Relaxed structures: TiCoSi

In TiCoSi, every Ti atom was replaced by V or Nb. Each began in the structure of TiCoSi, and the atoms and the lattice relaxed within its symmetry.

VCoSi (P-62m), held on the lattice of TiCoSi, spin-polarized, relaxed in PBEsol (VASP):
{"group": "P-62m", "cell": {"a": 5.956, "c": 3.682}, "sites": [["Co", "3f", 0, 0.754, 0], ["Si", "1b", 0, 0, 0.5], ["Si", "2c", "1/3", "2/3", 0], ["V", "3g", 0, 0.4241, 0.5]]}
